Relaxed structures: Au2Cu3InSn6

One point defect at a time was put into Au2Cu3InSn6: Cu vacancy (next to 1 Au, 1 In and 6 Sn); Au-on-Cu antisite (next to 1 Au, 1 In and 6 Sn); In-on-Au antisite. The perfect cell has 24 atoms. Its lattice was held, and the atoms relaxed.

A neutral Cu vacancy (next to 1 Au, 1 In and 6 Sn) in Au2Cu3InSn6 (R-3), 24-atom cell, relaxed in r2SCAN:
23
Lattice="-3.7594 6.5115 0 3.7594 6.5115 0 0 -4.341 -10.5809" pbc="T T T"
Cu 0 -4.341 -10.578
Cu 0 0 -10.526
Sn -1.291 2.262 -9.448
Sn 2.446 4.262 -9.448
Sn -1.155 6.498 -9.448
In 0 0 -7.903
Au 0 4.341 -7.948
Au 0 8.682 -7.913
Sn 1.422 2.281 -6.382
Sn -2.495 4.14 -6.382
Sn 1.073 6.602 -6.382
Cu 0 0 -5.306
Cu 0 4.341 -5.304
Sn -1.141 2.165 -4.142
Sn 2.455 4.441 -4.142
Sn -1.315 6.417 -4.142
In 0 8.682 -2.85
Au 0 0 -2.618
Au 0 4.341 -2.639
Sn 1.175 2.189 -1.132
Sn -2.452 4.4 -1.132
Sn 1.277 6.435 -1.132
Cu 0 8.682 -0.11

A neutral Cu vacancy (next to 1 Au, 1 In and 6 Sn) in Au2Cu3InSn6 (R-3), 24-atom cell, relaxed in PBEsol:
23
Lattice="-3.743 6.4831 0 3.743 6.4831 0 0 -4.3221 -10.4771" pbc="T T T"
Cu 0 8.644 -10.472
Cu 0 0 -10.423
Sn -1.283 2.256 -9.342
Sn 2.431 4.244 -9.342
Sn -1.148 6.466 -9.342
Au 0 4.322 -7.869
In 0 0 -7.824
Au 0 8.644 -7.841
Sn 1.422 2.271 -6.322
Sn -2.487 4.116 -6.322
Sn 1.065 6.579 -6.322
Cu 0 0 -5.254
Cu 0 4.322 -5.252
Sn -1.122 2.152 -4.087
Sn 2.44 4.436 -4.087
Sn -1.318 6.379 -4.087
In 0 8.644 -2.847
Au 0 0 -2.587
Au 0 4.322 -2.609
Sn 1.177 2.18 -1.137
Sn -2.444 4.374 -1.137
Sn 1.267 6.412 -1.137
Cu 0 8.644 -0.118

A neutral Au-on-Cu antisite (next to 1 Au, 1 In and 6 Sn) in Au2Cu3InSn6 (R-3), 24-atom cell, relaxed in r2SCAN:
24
Lattice="-3.7594 6.5115 0 3.7594 6.5115 0 0 -4.341 -10.5809" pbc="T T T"
Cu 0 4.341 -10.578
Cu 0 0 -10.55
Sn -1.291 2.264 -9.462
Sn 2.444 4.261 -9.462
Sn -1.153 6.497 -9.462
In 0 0 -7.957
Au 0 8.682 -8.018
Au 0 4.341 -7.939
Sn 1.247 2.253 -6.468
Sn -2.432 4.305 -6.468
Sn 1.185 6.465 -6.468
Cu 0 0 -5.341
Cu 0 4.341 -5.289
Au 0 8.682 -5.22
Sn -1.067 2.16 -4.125
Sn 2.422 4.508 -4.125
Sn -1.355 6.355 -4.125
Au 0 0 -2.634
Au 0 4.341 -2.63
In 0 8.682 -2.551
Sn 1.144 2.182 -1.123
Sn -2.442 4.429 -1.123
Sn 1.298 6.412 -1.123
Cu 0 0 -0.019

A neutral Au-on-Cu antisite (next to 1 Au, 1 In and 6 Sn) in Au2Cu3InSn6 (R-3), 24-atom cell, relaxed in PBEsol:
24
Lattice="-3.743 6.4831 0 3.743 6.4831 0 0 -4.3221 -10.4771" pbc="T T T"
Cu 0 4.322 -10.471
Cu 0 0 -10.447
Sn -1.285 2.256 -9.358
Sn 2.432 4.242 -9.358
Sn -1.147 6.469 -9.358
In 0 0 -7.88
Au 0 4.322 -7.858
Au 0 8.644 -7.937
Sn 1.246 2.242 -6.418
Sn -2.425 4.283 -6.418
Sn 1.179 6.441 -6.418
Cu 0 0 -5.288
Cu 0 4.322 -5.237
Au 0 8.644 -5.169
Sn -1.067 2.15 -4.076
Sn 2.415 4.484 -4.076
Sn -1.348 6.333 -4.076
Au 0 0 -2.609
Au 0 4.322 -2.608
In 0 8.644 -2.52
Sn 1.137 2.174 -1.122
Sn -2.429 4.412 -1.122
Sn 1.292 6.381 -1.122
Cu 0 0 -0.02

A neutral In-on-Au antisite in Au2Cu3InSn6 (R-3), 24-atom cell, relaxed in r2SCAN:
24
Lattice="-3.7594 6.5115 0 3.7594 6.5115 0 0 -4.341 -10.5809" pbc="T T T"
Cu 0 0 -10.561
Sn -1.343 2.18 -9.537
Sn 2.543 4.259 -9.537
Sn -1.2 6.585 -9.537
In 0 0 -7.939
In 0 4.341 -7.931
Au 0 8.682 -7.94
Sn 1.363 2.174 -6.333
Sn -2.558 4.244 -6.333
Sn 1.195 6.605 -6.333
Cu 0 0 -5.322
Cu 0 4.341 -5.306
Cu 0 8.682 -5.212
Sn -1.145 2.17 -4.157
Sn 2.453 4.435 -4.157
Sn -1.308 6.418 -4.157
Au 0 0 -2.662
Au 0 4.341 -2.647
In 0 8.682 -2.624
Sn 1.156 2.182 -1.139
Sn -2.448 4.42 -1.139
Sn 1.292 6.421 -1.139
Cu 0 0 -0.039
Cu 0 8.682 -0.001

A neutral In-on-Au antisite in Au2Cu3InSn6 (R-3), 24-atom cell, relaxed in PBEsol:
24
Lattice="-3.743 6.4831 0 3.743 6.4831 0 0 -4.3221 -10.4771" pbc="T T T"
Cu 0 0 -10.458
Sn -1.336 2.173 -9.431
Sn 2.529 4.239 -9.431
Sn -1.193 6.554 -9.431
In 0 0 -7.861
In 0 4.322 -7.852
Au 0 8.644 -7.863
Sn 1.36 2.163 -6.283
Sn -2.549 4.224 -6.283
Sn 1.19 6.579 -6.283
Cu 0 0 -5.268
Cu 0 4.322 -5.255
Cu 0 8.644 -5.161
Sn -1.138 2.16 -4.102
Sn 2.441 4.417 -4.102
Sn -1.303 6.389 -4.102
Au 0 0 -2.633
Au 0 4.322 -2.622
In 0 8.644 -2.599
Sn 1.151 2.174 -1.142
Sn -2.436 4.399 -1.142
Sn 1.285 6.393 -1.142
Cu 0 0 -0.037
Cu 0 8.644 -0.002
